Relaxed structures: HfCu2In

The outermost plane of Cu on both faces of a (110) film of HfCu2In was replaced by Co, Ni or Au. The film has 16 atoms in its cell. They relaxed, at the in-plane lattice that an earlier step gave it.

A (110) film of HfCu2In, about 9 Å thick, relaxed in PBEsol:
16
Lattice="4.4648 0 0 0 6.3142 0 0 0 19.6976" pbc="T T F"
In 2.232 0 6.308
Hf 2.232 3.157 6.539
Cu 0 1.683 6.553
Cu 0 4.632 6.553
Hf 0 0 8.722
Cu 2.232 1.567 8.655
Cu 2.232 4.747 8.655
In 0 3.157 8.815
In 2.232 0 10.883
Cu 0 1.59 11.042
Hf 2.232 3.157 10.975
Cu 0 4.724 11.042
Cu 2.232 1.474 13.145
Cu 2.232 4.84 13.145
Hf 0 0 13.159
In 0 3.157 13.389

A (110) film of HfCu2In, about 9 Å thick, with Co for the outermost Cu, spin-polarized, relaxed in PBEsol:
16
Lattice="4.4648 0 0 0 6.3142 0 0 0 20.0816" pbc="T T F"
In 2.232 0 6.469
Hf 2.232 3.157 6.69
Co 0 1.514 6.972
Co 0 4.8 6.972
Cu 2.232 1.565 8.782
Cu 2.232 4.749 8.782
Hf 0 0 8.896
In 0 3.157 9.006
In 2.232 0 11.076
Hf 2.232 3.157 11.185
Cu 0 1.592 11.3
Cu 0 4.722 11.3
Co 2.232 1.643 13.11
Co 2.232 4.671 13.11
Hf 0 0 13.391
In 0 3.157 13.613

A (110) film of HfCu2In, about 9 Å thick, with Ni for the outermost Cu, relaxed in PBEsol:
16
Lattice="4.4648 0 0 0 6.3142 0 0 0 20.0816" pbc="T T F"
In 2.232 0 6.566
Hf 2.232 3.157 6.678
Ni 0 1.644 6.931
Ni 0 4.67 6.931
Cu 2.232 1.606 8.817
Cu 2.232 4.709 8.817
Hf 0 0 8.876
In 0 3.157 9.053
In 2.232 0 11.029
Hf 2.232 3.157 11.205
Cu 0 1.552 11.265
Cu 0 4.763 11.265
Ni 2.232 1.513 13.151
Ni 2.232 4.802 13.151
Hf 0 0 13.404
In 0 3.157 13.516

A (110) film of HfCu2In, about 9 Å thick, with Au for the outermost Cu, relaxed in PBEsol:
16
Lattice="4.4648 0 0 0 6.3142 0 0 0 20.0816" pbc="T T F"
Au 0 1.662 6.247
Au 0 4.652 6.247
In 2.232 0 6.499
Hf 2.232 3.157 6.793
Hf 0 0 8.707
Cu 2.232 1.616 9.014
In 0 3.157 8.978
Cu 2.232 4.699 9.014
In 2.232 0 11.103
Cu 0 1.541 11.067
Cu 0 4.773 11.067
Hf 2.232 3.157 11.375
Hf 0 0 13.289
In 0 3.157 13.582
Au 2.232 1.495 13.835
Au 2.232 4.819 13.835
